Relaxed structures: Cs2Pb2Cl3Br3

Biaxial strain was applied to Cs2Pb2Cl3Br3 in the (001) plane. Positive strain is tensile. The atoms and the rest of the lattice relaxed, so that the only stress is the imposed one.

Cs2Pb2Cl3Br3 (P-4m2), +1% biaxial strain in the (001) plane, relaxed in PBE (GPAW):
{"group": "P-4m2", "cell": {"a": 5.937, "c": 11.697}, "sites": [["Br", "1b", 0.5, 0.5, 0], ["Br", "2g", 0, 0.5, 0.7461], ["Cl", "1c", 0.5, 0.5, 0.5], ["Cl", "2g", 0, 0.5, 0.2614], ["Cs", "1a", 0, 0, 0], ["Cs", "1d", 0, 0, 0.5], ["Pb", "2f", 0.5, 0.5, 0.2577]]}

Cs2Pb2Cl3Br3 (P-4m2), +2% biaxial strain in the (001) plane, relaxed in PBE (GPAW):
{"group": "P-4m2", "cell": {"a": 5.995, "c": 11.662}, "sites": [["Br", "1b", 0.5, 0.5, 0], ["Br", "2g", 0, 0.5, 0.7453], ["Cl", "1c", 0.5, 0.5, 0.5], ["Cl", "2g", 0, 0.5, 0.2608], ["Cs", "1a", 0, 0, 0], ["Cs", "1d", 0, 0, 0.5], ["Pb", "2f", 0.5, 0.5, 0.2577]]}

Cs2Pb2Cl3Br3 (P-4m2), +3% biaxial strain in the (001) plane, relaxed in PBE (GPAW):
{"group": "P-4m2", "cell": {"a": 6.054, "c": 11.631}, "sites": [["Br", "1b", 0.5, 0.5, 0], ["Br", "2g", 0, 0.5, 0.7441], ["Cl", "1c", 0.5, 0.5, 0.5], ["Cl", "2g", 0, 0.5, 0.2598], ["Cs", "1a", 0, 0, 0], ["Cs", "1d", 0, 0, 0.5], ["Pb", "2f", 0.5, 0.5, 0.2576]]}

Cs2Pb2Cl3Br3 (P-4m2), +3% biaxial strain in the (001) plane, other dimensions held, relaxed in PBE (GPAW):
{"group": "P-4m2", "cell": {"a": 6.054, "c": 11.735}, "sites": [["Br", "1b", 0.5, 0.5, 0], ["Br", "2g", 0, 0.5, 0.7437], ["Cl", "1c", 0.5, 0.5, 0.5], ["Cl", "2g", 0, 0.5, 0.2604], ["Cs", "1a", 0, 0, 0], ["Cs", "1d", 0, 0, 0.5], ["Pb", "2f", 0.5, 0.5, 0.2579]]}
